Relaxed structures: SrPd3Au2

In SrPd3Au2, one Sr atom in 6 was replaced by Ba or La. All runs used one cell of 36 atoms, in which the atoms and the lattice relaxed.

SrPd3Au2 (P6/mmm), relaxed in r2SCAN+rVV10:
{"group": "P6/mmm", "cell": {"a": 5.486, "c": 4.452}, "sites": [["Au", "2c", "1/3", "2/3", 0], ["Pd", "3g", 0, 0.5, 0.5], ["Sr", "1a", 0, 0, 0]]}

Ba substituting for Sr in SrPd3Au2 (P6/mmm), 1 in 6, relaxed in r2SCAN:
{"group": "P6/mmm", "cell": {"a": 9.615, "c": 8.908}, "sites": [["Au", "6j", 0, 0.3391, 0], ["Au", "6k", 0, 0.3311, 0.5], ["Ba", "1a", 0, 0, 0], ["Pd", "6i", 0, 0.5, 0.2529], ["Pd", "12o", 0.1675, 0.335, 0.2491], ["Sr", "1b", 0, 0, 0.5], ["Sr", "2c", "1/3", "2/3", 0], ["Sr", "2d", "1/3", "2/3", 0.5]]}

Ba substituting for Sr in SrPd3Au2 (P6/mmm), 1 in 6, relaxed in PBEsol:
{"group": "P6/mmm", "cell": {"a": 9.489, "c": 8.874}, "sites": [["Au", "6j", 0, 0.3386, 0], ["Au", "6k", 0, 0.3313, 0.5], ["Ba", "1a", 0, 0, 0], ["Pd", "6i", 0, 0.5, 0.2527], ["Pd", "12o", 0.1673, 0.3346, 0.2491], ["Sr", "1b", 0, 0, 0.5], ["Sr", "2c", "1/3", "2/3", 0], ["Sr", "2d", "1/3", "2/3", 0.5]]}

Ba substituting for Sr in SrPd3Au2 (P6/mmm), 1 in 6, relaxed in r2SCAN+rVV10:
{"group": "P6/mmm", "cell": {"a": 9.548, "c": 8.882}, "sites": [["Au", "6j", 0, 0.3391, 0], ["Au", "6k", 0, 0.3311, 0.5], ["Ba", "1a", 0, 0, 0], ["Pd", "6i", 0, 0.5, 0.253], ["Pd", "12o", 0.1674, 0.3348, 0.249], ["Sr", "1b", 0, 0, 0.5], ["Sr", "2c", "1/3", "2/3", 0], ["Sr", "2d", "1/3", "2/3", 0.5]]}

La substituting for Sr in SrPd3Au2 (P6/mmm), 1 in 6, relaxed in r2SCAN:
{"group": "P6/mmm", "cell": {"a": 9.556, "c": 8.936}, "sites": [["Au", "6j", 0, 0.3333, 0], ["Au", "6k", 0, 0.3335, 0.5], ["La", "1a", 0, 0, 0], ["Pd", "6i", 0, 0.5, 0.2499], ["Pd", "12o", 0.1654, 0.3309, 0.2495], ["Sr", "1b", 0, 0, 0.5], ["Sr", "2c", "1/3", "2/3", 0], ["Sr", "2d", "1/3", "2/3", 0.5]]}

La substituting for Sr in SrPd3Au2 (P6/mmm), 1 in 6, relaxed in PBEsol:
{"group": "P6/mmm", "cell": {"a": 9.444, "c": 8.89}, "sites": [["Au", "6j", 0, 0.333, 0], ["Au", "6k", 0, 0.3335, 0.5], ["La", "1a", 0, 0, 0], ["Pd", "6i", 0, 0.5, 0.2498], ["Pd", "12o", 0.1655, 0.3311, 0.2496], ["Sr", "1b", 0, 0, 0.5], ["Sr", "2c", "1/3", "2/3", 0], ["Sr", "2d", "1/3", "2/3", 0.5]]}

La substituting for Sr in SrPd3Au2 (P6/mmm), 1 in 6, relaxed in r2SCAN+rVV10:
{"group": "P6/mmm", "cell": {"a": 9.495, "c": 8.905}, "sites": [["Au", "6j", 0, 0.3335, 0], ["Au", "6k", 0, 0.3334, 0.5], ["La", "1a", 0, 0, 0], ["Pd", "6i", 0, 0.5, 0.25], ["Pd", "12o", 0.1655, 0.3311, 0.2495], ["Sr", "1b", 0, 0, 0.5], ["Sr", "2c", "1/3", "2/3", 0], ["Sr", "2d", "1/3", "2/3", 0.5]]}
